Relaxed structures: GdPtSi

Films of GdPtSi were cut with (100) or (110) faces. Each has the bulk's composition, and bare surfaces. The in-plane lattice was held at the bulk's, and all atoms relaxed.

The (100) surface of GdPtSi (I41md), 8.2 Å film, spin-polarized, relaxed in PBEsol:
24
Lattice="14.3017 0 0 0 4.0909 0 0 0 19.1361" pbc="T T F"
Si 2.327 0 6.38
Si 13.283 2.045 6.5
Gd 11.073 0 6.625
Pt 1.291 2.045 6.624
Pt 4.639 0 6.701
Gd 6.785 2.045 6.745
Pt 8.369 0 8.261
Si 9.555 2.045 8.301
Pt 11.949 2.045 8.474
Gd 0.132 0 8.624
Si 5.99 0 8.656
Gd 3.564 2.045 8.662
Gd 10.715 0 10.474
Gd 7.283 2.045 10.513
Si 13.14 2.045 10.48
Pt 4.798 0 10.662
Si 2.405 0 10.836
Pt 1.219 2.045 10.875
Gd 13.936 0 12.391
Pt 11.79 2.045 12.435
Pt 8.442 0 12.512
Gd 3.922 2.045 12.511
Si 6.132 0 12.636
Si 9.478 2.045 12.756

The (110) surface of GdPtSi (I41md), 11.6 Å film, spin-polarized, relaxed in PBEsol:
24
Lattice="7.7138 -0.0001 0 -2.1694 5.3632 0 0 0 23.1241" pbc="T T F"
Si 1.113 0.543 6.525
Gd -0.997 2.722 6.695
Pt 4.567 4.897 6.759
Si 4.889 0.366 7.914
Pt 0.546 4.905 7.905
Gd 2.695 2.679 8.042
Pt 5.449 2.207 9.279
Gd 5.497 5.347 9.442
Si -0.058 3.183 9.481
Pt 1.616 2.187 10.827
Si 3.85 3.047 10.863
Gd 1.653 5.346 10.871
Si 1.078 0.365 12.261
Gd 6.595 2.665 12.253
Pt 4.388 4.868 12.297
Si 4.884 0.502 13.643
Gd 2.725 2.666 13.682
Pt 0.507 4.889 13.845
Gd 5.468 5.361 15.082
Pt 5.488 2.223 15.219
Si -0.053 3.048 15.21
Gd 3.944 0.041 16.429
Pt 1.795 2.216 16.365
Si 3.885 3.225 16.599
